Relaxed structures: TiMo7

Shear strain was applied to TiMo7 between [100] and [010]. The strain is the decrease of the right angle between them, in hundredths of a radian. Indices refer to the conventional cell of the ordered crystal (P2/m). On the cubic axes of the simpler crystal in which Ti and Mo aren't told apart, [010] is of the type <110> and [100] is of the type <111>. Only the atoms relaxed in the strained cells.

TiMo7 (P2/m), relaxed in AM05 (SIESTA):
{"group": "P2/m", "cell": {"a": 2.725, "b": 8.834, "c": 5.181, "beta": 100.05}, "sites": [["Mo", "1c", 0, 0, 0.5], ["Mo", "1d", 0.5, 0, 0], ["Mo", "1f", 0, 0.5, 0.5], ["Mo", "4o", 0.2454, 0.2492, 0.2493], ["Ti", "1e", 0.5, 0.5, 0]]}

TiMo7 (P2/m), +1.8% shear strain between [100] and [010], relaxed in PBE (VASP):
{"group": "P-1", "cell": {"a": 2.75, "b": 5.231, "c": 8.918, "alpha": 89.82, "beta": 88.97, "gamma": 79.97}, "sites": [["Mo", "1c", 0, 0.5, 0], ["Mo", "1d", 0.5, 0, 0], ["Mo", "1g", 0, 0.5, 0.5], ["Mo", "2i", 0.243, 0.7509, 0.2492], ["Mo", "2i", 0.2467, 0.751, 0.7508], ["Ti", "1f", 0.5, 0, 0.5]]}

TiMo7 (P2/m), +1.8% shear strain between [100] and [010], relaxed in AM05 (SIESTA):
{"group": "P-1", "cell": {"a": 2.725, "b": 5.181, "c": 8.834, "alpha": 89.82, "beta": 88.97, "gamma": 79.95}, "sites": [["Mo", "1c", 0, 0.5, 0], ["Mo", "1d", 0.5, 0, 0], ["Mo", "1g", 0, 0.5, 0.5], ["Mo", "2i", 0.2436, 0.7506, 0.2492], ["Mo", "2i", 0.247, 0.7508, 0.7508], ["Ti", "1f", 0.5, 0, 0.5]]}

TiMo7 (P2/m), +3.6% shear strain between [100] and [010], relaxed in PBE (VASP):
{"group": "P-1", "cell": {"a": 2.751, "b": 5.231, "c": 8.919, "alpha": 89.64, "beta": 87.94, "gamma": 79.97}, "sites": [["Mo", "1c", 0, 0.5, 0], ["Mo", "1d", 0.5, 0, 0], ["Mo", "1g", 0, 0.5, 0.5], ["Mo", "2i", 0.2412, 0.7509, 0.2492], ["Mo", "2i", 0.2485, 0.7511, 0.7509], ["Ti", "1f", 0.5, 0, 0.5]]}

TiMo7 (P2/m), +3.6% shear strain between [100] and [010], relaxed in AM05 (SIESTA):
{"group": "P-1", "cell": {"a": 2.726, "b": 5.181, "c": 8.835, "alpha": 89.64, "beta": 87.94, "gamma": 79.95}, "sites": [["Mo", "1c", 0, 0.5, 0], ["Mo", "1d", 0.5, 0, 0], ["Mo", "1g", 0, 0.5, 0.5], ["Mo", "2i", 0.242, 0.7506, 0.2493], ["Mo", "2i", 0.2488, 0.7509, 0.7508], ["Ti", "1f", 0.5, 0, 0.5]]}

TiMo7 (P2/m), +5.4% shear strain between [100] and [010], relaxed in PBE (VASP):
{"group": "P-1", "cell": {"a": 2.751, "b": 5.231, "c": 8.921, "alpha": 89.46, "beta": 86.91, "gamma": 79.96}, "sites": [["Mo", "1c", 0, 0.5, 0], ["Mo", "1d", 0.5, 0, 0], ["Mo", "1g", 0, 0.5, 0.5], ["Mo", "2i", 0.2396, 0.7508, 0.2493], ["Mo", "2i", 0.2501, 0.7512, 0.7509], ["Ti", "1f", 0.5, 0, 0.5]]}

TiMo7 (P2/m), +5.4% shear strain between [100] and [010], relaxed in r2SCAN (VASP):
{"group": "P-1", "cell": {"a": 2.746, "b": 5.215, "c": 8.897, "alpha": 89.46, "beta": 86.91, "gamma": 79.99}, "sites": [["Mo", "1c", 0, 0.5, 0], ["Mo", "1d", 0.5, 0, 0], ["Mo", "1g", 0, 0.5, 0.5], ["Mo", "2i", 0.2385, 0.751, 0.2492], ["Mo", "2i", 0.2492, 0.7511, 0.7511], ["Ti", "1f", 0.5, 0, 0.5]]}

TiMo7 (P2/m), +5.4% shear strain between [100] and [010], relaxed in AM05 (SIESTA):
{"group": "P-1", "cell": {"a": 2.726, "b": 5.181, "c": 8.837, "alpha": 89.46, "beta": 86.91, "gamma": 79.95}, "sites": [["Mo", "1c", 0, 0.5, 0], ["Mo", "1d", 0.5, 0, 0], ["Mo", "1g", 0, 0.5, 0.5], ["Mo", "2i", 0.2405, 0.7506, 0.2493], ["Mo", "2i", 0.2502, 0.751, 0.7509], ["Ti", "1f", 0.5, 0, 0.5]]}
